Hg3S2Se (Cc)

This crystal was built from Cd3S2Se (Imm2; itself made from CdS by substitution) by replacing Cd by Hg, then rearranging the S and Se atoms into a pattern of space group Cc.

Our DFT code relaxed the cell in PBEsol, with our DFT code's soft PAW datasets, plane waves to 420 eV, Gaussian smearing of 0.02 eV. That geometry also served for the hybrid HSE06 (our DFT code). A copy was also relaxed with the machine-learned potential MACE-MPA-0.

Computing times, on virtual CPUs of a shared Intel Xeon (Granite Rapids) server
Method | k-points | One run
PBEsol (our DFT code) | 4×5×5 | 3.6 min on 2 CPUs
r2SCAN (our DFT code) | 4×5×5 | 3.7 min on 1 CPU
HSE06 (our DFT code) | 2×3×3 | 7.9 min on 2 CPUs
MACE-MPA-0 | n/a | under 1 s on 1 CPU
One run is the wall time to compute the 12-atom cell from scratch, at fixed geometry with those k-points, plus any analysis of its bands, orbitals and charges, which differs between methods.

Spin-orbit coupling is left out of the properties listed below, though the crystal holds Hg. The formation energy's elemental references include the S8 molecule.

{"space_group": "Cc (No. 9)", "abc_angstrom": [7.298, 12.649, 7.295], "angles": [90, 109.45, 90], "sites": [["S", "4a", 0.2917, 0.2529, 0.1262], ["S", "4a", 0.2926, 0.5829, 0.1252], ["Se", "4a", 0.2926, 0.0844, 0.6246], ["Hg", "4a", 0.4212, 0.2559, 0.4974], ["Hg", "4a", 0.4078, 0.5825, 0.4953], ["Hg", "4a", 0.4233, 0.0902, 0.0088]]}

Property | Method and value
Band gap (eV) | PBEsol gives 0.00, HSE06 gives 0.21
Formation energy (eV/atom) | PBEsol gives −0.201, MACE-MPA-0 gives −0.163
Volume per atom (Å³) | PBEsol gives 26.46, MACE-MPA-0 gives 28.37
Bulk modulus (GPa) | MACE-MPA-0 gives 45

It has no band gap in PBEsol. Local-orbital revPBE in the program SIESTA disagrees on the formation energy, giving −0.331 eV/atom.

At 0 K, MACE-MPA-0 finds no imaginary vibration at the zone centre.